Orthorhombic CoRu3Ni3 from first principles

This crystal was derived from CoPd3Ni3 (Imm2; itself made from Ni by substitution) by replacing Pd by Au, then replacing Au by Ru.

How was it computed?
Structure relaxed by PBEsol in our DFT code. Also run on that structure: the hybrid HSE06 (our DFT code) and r2SCAN (VASP). Relaxed separately: the machine-learned potential PET-OMat-S.

Computing times, on virtual CPUs of a shared AMD EPYC server
Method | k-points | One run
PBEsol (our DFT code) | 13×13×13 | 3.2 min on 2 CPUs
r2SCAN (VASP) | 13×13×13 | not given
HSE06 (our DFT code) | 11×11×11 | 3.2 min on 16 CPUs
HISS (our DFT code) | 11×11×11 | 3 min on 16 CPUs
PET-OMat-S | n/a | under 1 s on 1 CPU
One run is the wall time to compute the 7-atom cell from scratch, at fixed geometry with those k-points, plus any analysis of its bands, orbitals and charges, which differs between methods.

HSE06 tends to make a metal's bands too wide and its moments too large, so a GGA is often nearer to measurement. The density of states is a broadened average over interpolated bands, and can be 20% or more from the value at the Fermi level itself. Bulk CoRu3Ni3 was computed with parallel spins. At its relaxed geometry under PBEsol, one antiparallel start ends within 15 meV per magnetic atom, so the true order is left open.

Where are the atoms?
The crystal is orthorhombic (Imm2). Its primitive cell in extended XYZ format, in Å:
7
Lattice="-2.584 0 0 0 3.5984 0 1.292 -1.7992 -8.852" pbc="T T T"
Co -1.292 1.799 -3.882
Ni -1.292 1.799 -8.786
Ni 0 0 -5.049
Ni -1.292 1.799 -6.288
Ru -1.292 1.799 -1.278
Ru 0 0 -2.574
Ru 0 0 -7.551

What does the calculation predict?
Formation energy (eV/atom): PBEsol gives 0.128, PET-OMat-S gives 0.128
Spin moment per atom (μB): PBEsol gives 0.29, HSE06 gives 0.92, r2SCAN gives 0.52
Volume per atom (Å³): PBEsol gives 11.76, PET-OMat-S gives 12.20
Bulk modulus (GPa): PET-OMat-S gives 220
Density of states at E_F (states/eV per atom): PBEsol gives 1.39, HSE06 gives 0.45, r2SCAN gives 1.16

It has no band gap in PBEsol, and the states at the Fermi level are mainly Ru d, Ni d and Co d. It has none in HSE06 or HISS either.

What is known of its stability?
At 0 K, PET-OMat-S finds no imaginary vibration in a supercell of 56 atoms. In PBEsol it is unstable against its elements.